Crystal record: PbGe4S5 (I4/mmm)

This crystal was derived from PbSn4Se5 (I4/mmm; itself made from PbSn4Te5 by substitution) by replacing Se by S, then replacing Sn by Ge.

How was it computed?
PBEsol: plane-wave DFT (VASP), gave the structure
PET-MAD-S 1.6: machine-learned potential, relaxed for itself

Computing times, on virtual CPUs of a shared server
Method | k-points | One run
PBEsol (VASP) | 7×7×7 | 3 min on 2 CPUs
PET-MAD-S 1.6 | n/a | under 1 s on 1 CPU
One run is the wall time to compute the 10-atom cell from scratch, at fixed geometry with those k-points, plus any analysis of its bands, orbitals and charges, which differs between methods.

A machine-learned potential finds that this structure, once disturbed, distorts and gains at least 38 meV per atom. The formation energy's elemental references include the S8 molecule.

Where are the atoms?
{"space_group": "I4/mmm (No. 139)", "abc_angstrom": [3.886, 3.886, 27.496], "angles": [90, 90, 90], "sites": [["S", "4e", 0, 0, 0.1071], ["S", "2b", 0, 0, 0.5], ["S", "4e", 0, 0, 0.3024], ["Ge", "4e", 0, 0, 0.394], ["Ge", "4e", 0, 0, 0.1981], ["Pb", "2a", 0, 0, 0]]}

Ge has 6 S at 2.50 to 2.91 Å; Pb has 6 S at 2.75 to 2.95 Å.

What is known of its stability?
At 0 K, PET-MAD-S 1.6 finds it unstable, with imaginary vibration at the zone centre (down to 149i cm⁻¹).

What does the calculation predict?
Method | Formation energy (eV/atom) | Volume per atom (Å³)
PBEsol | −0.284 | 20.76
PET-MAD-S 1.6 | −0.250 | 22.24

It has no band gap in PBEsol.